Orthorhombic HfScCo4Si4 from first principles

HfScCo4Si4 was derived from ScCo2Si2 (I4/mmm) by replacing 50% of the Sc by Hf in an ordered pattern.

Structure relaxed by PBEsol in the program VASP. Relaxed separately: the machine-learned potential PET-OMAD-S.

Computing times, on virtual CPUs of a shared Intel Xeon server
Method | k-points | One run
PBEsol (VASP) | 7×6×7 | 3.1 min on 1 CPU
SCAN (VASP) | 7×6×7 | 8.3 min on 2 CPUs
PET-OMAD-S | n/a | under 1 s on 1 CPU
One run is the wall time to compute the 10-atom cell from scratch, at fixed geometry with those k-points, plus any analysis of its bands, orbitals and charges, which differs between methods.

The properties listed below are for a state with no moment on Co. The thermal expansion is from quasi-harmonic theory to first order, for the perfect crystal. Against 85 measured crystals, PBEsol's mean coefficient was typically 8% off in insulators and 12% in metals, mostly too low, and one time in ten a quarter off or more. The phonons were computed in supercells, with k-meshes of their own and a smearing of 0.3 eV. The learned potential's expansion is only a rough guide: typically 10% off PBEsol's, and at times a third or more. A metal's electrons add a small part, which the learned potential leaves out. The heat capacity is that of harmonic phonons and any free electrons at the static lattice, with the work of expansion. Against 97 measured crystals, PBEsol's heat capacity was typically 1.5% off, and one time in ten 5% or more.

The crystal is orthorhombic (Cmmm). Its primitive cell in JSON:
{"lattice_angstrom": [[3.7093, 3.7093, 0.0], [3.7096, -3.7096, 0.0], [-1.8547, -1.8547, -4.7581]], "species": ["Si", "Si", "Si", "Si", "Hf", "Sc", "Co", "Co", "Co", "Co"], "fractional": [[0.8769, 0.5, 0.7539], [0.3778, 0.0, 0.7556], [0.6222, 0.0, 0.2444], [0.1231, 0.5, 0.2461], [0.0, 0.0, 0.0], [0.5, 0.5, 0.0], [0.0, 0.2484, 0.5], [0.5, 0.7516, 0.5], [0.5, 0.2484, 0.5], [0.0, 0.7516, 0.5]]}

Method | Formation energy (eV/atom) | Volume per atom (Å³) | Mean linear thermal expansion coefficient at 300 K (10⁻⁶/K) | Heat capacity at constant pressure at 300 K (J/(K·mol of atoms))
PBEsol | −0.849 | 13.09 | 7.70 | 21.7
PET-OMAD-S | n/a | 13.09 | 8.07 | 21.4

It has no band gap in PBEsol.

At 0 K, PBEsol finds no imaginary vibration at the zone centre.